Relaxed structures: SrCuSb

Films of SrCuSb with (11-20) faces were cut to different thicknesses. Each has the bulk's composition, and bare surfaces. Indices refer to the conventional cell of the ordered crystal (P63/mmc). The in-plane lattice was held at the bulk's, and all atoms relaxed.

The (11-20) surface of SrCuSb (P63/mmc), 4.5 Å film, relaxed in r2SCAN (VASP):
12
Lattice="8.8964 0 0 0 7.818 0 0 0 15.2365" pbc="T T F"
Sb 6.672 1.351 6.368
Sb 2.224 6.467 6.368
Sr 0 3.909 6.658
Sr 4.448 3.909 6.658
Cu 2.224 1.114 6.829
Cu 6.672 6.703 6.829
Cu 6.672 2.794 8.407
Cu 2.224 5.023 8.407
Sr 0 0 8.578
Sr 4.448 0 8.578
Sb 2.224 2.558 8.869
Sb 6.672 5.26 8.869

The (11-20) surface of SrCuSb (P63/mmc), 6.7 Å film, relaxed in r2SCAN (VASP):
18
Lattice="8.8964 0 0 0 7.818 0 0 0 17.4731" pbc="T T F"
Sb 6.672 1.469 6.342
Sb 2.224 6.349 6.342
Sr 0 3.909 6.544
Sr 4.448 3.909 6.544
Cu 2.224 0.963 6.875
Cu 6.672 6.855 6.875
Sr 0 0 8.737
Sr 4.448 0 8.737
Cu 6.672 2.467 8.737
Sb 2.224 2.714 8.737
Sb 6.672 5.104 8.737
Cu 2.224 5.351 8.737
Cu 2.224 0.963 10.598
Cu 6.672 6.855 10.598
Sr 0 3.909 10.93
Sr 4.448 3.909 10.93
Sb 6.672 1.469 11.131
Sb 2.224 6.349 11.131

The (11-20) surface of SrCuSb (P63/mmc), 8.9 Å film, relaxed in r2SCAN (VASP):
24
Lattice="8.8964 0 0 0 7.818 0 0 0 19.7096" pbc="T T F"
Sb 6.672 1.447 6.391
Sb 2.224 6.371 6.391
Sr 0 3.909 6.557
Sr 4.448 3.909 6.557
Cu 2.224 1.005 6.811
Cu 6.672 6.813 6.811
Sr 0 0 8.686
Sr 4.448 0 8.686
Cu 6.672 2.555 8.727
Sb 2.224 2.656 8.718
Sb 6.672 5.162 8.718
Cu 2.224 5.263 8.727
Sb 6.672 1.253 10.992
Cu 2.224 1.354 10.983
Sr 0 3.909 11.024
Sr 4.448 3.909 11.024
Cu 6.672 6.464 10.983
Sb 2.224 6.565 10.992
Cu 6.672 2.904 12.899
Cu 2.224 4.914 12.899
Sr 0 0 13.153
Sr 4.448 0 13.153
Sb 2.224 2.462 13.318
Sb 6.672 5.356 13.318
